Relaxed structures: CoFe2O4

The amount of Cr in CoFe2O4 was varied, by putting it in place of one Co atom in cells of 56 and 28 atoms. In each cell the atoms and the lattice relaxed.

Cr substituting for Co in CoFe2O4 (Fd-3m), 25% Cr, spin-polarized, relaxed in PBEsol (Quantum ESPRESSO) (doubtful):
{"group": "P-4m2", "cell": {"a": 5.603, "c": 8.205}, "sites": [["Co", "1a", 0, 0, 0], ["Co", "2g", 0, 0.5, 0.7493], ["Cr", "1c", 0.5, 0.5, 0.5], ["Fe", "4j", 0, 0.2506, 0.3755], ["Fe", "4k", 0.2504, 0.5, 0.1229], ["O", "4j", 0, 0.2298, 0.61], ["O", "4j", 0, 0.2684, 0.1403], ["O", "4k", 0.2416, 0.5, 0.3571], ["O", "4k", 0.2675, 0.5, 0.8888]]}
